Bi2AlS4Cl (C2/m)

This crystal was modelled from Bi2InS4Cl (C2/m) by replacing In by Al.

VASP relaxed the cell in r2SCAN, with PBE PAW potentials (Al, S, Cl, Bi_d), a 450 eV cutoff, Gaussian smearing of 0.02 eV. That geometry also served for the hybrid HSE06 (VASP). A copy was also relaxed with PBEsol (GPAW) and the machine-learned potential PET-OMAD-S.

Computing times, on virtual CPUs of a shared Intel Xeon server
Method | k-points | One run
r2SCAN (VASP) | 6×6×3 | not given
PBEsol (GPAW) | 6×6×3 | 2.8 min on 2 CPUs
LAK (VASP) | 6×6×3 | not given
HSE06 (VASP) | 4×4×2 | not given
DSH (VASP) | 4×4×2 | not given
PET-OMAD-S | n/a | under 1 s on 1 CPU
One run is the wall time to compute the 8-atom cell from scratch, at fixed geometry with those k-points, plus any analysis of its bands, orbitals and charges, which differs between methods. One run of DSH (VASP) leaves out the run for its permittivity.

Spin-orbit coupling is left out of the properties listed below, though the crystal holds Bi. The formation energy's elemental references include the S8 molecule.

The crystal is monoclinic (C2/m). Its primitive cell in extended XYZ format, in Å:
8
Lattice="6.058 -1.8843 -0.3821 6.058 1.8843 -0.3821 -4.0353 0 8.4861" pbc="T T T"
S 0.794 0 2.247
S 7.286 0 5.475
S 4.512 0 0.178
S 3.569 0 7.544
Cl 4.04 0 3.861
Al 0 0 0
Bi -0.6 0 6.229
Bi 8.681 0 1.492

Al has 6 S at 2.38 to 2.50 Å; Bi has 2 Cl at 3.08 and 5 S at 2.65 to 3.16 Å.

Property | r2SCAN | HSE06 | PBEsol | PET-OMAD-S
Band gap (eV) | 2.26 | 2.64 | 1.72 | n/a
Formation energy (eV/atom) | −0.808 | n/a | −0.744 | −0.737
Volume per atom (Å³) | 23.49 | n/a | 22.16 | 22.14
Bulk modulus (GPa) | 32 | n/a | 26 | 32
Harmonic-mean electron mass (m_e) | 0.429 | n/a | 0.350 | n/a
Harmonic-mean hole mass (m_e) | 0.69 | n/a | 0.62 | n/a
Shear modulus (GPa) | 21 | n/a | 17 | 22
Debye temperature from elasticity (K) | 227 | n/a | 202 | 229

In r2SCAN the gap is indirect; the valence edge is mainly S p.

At 0 K, PBEsol finds no imaginary vibration at the zone centre.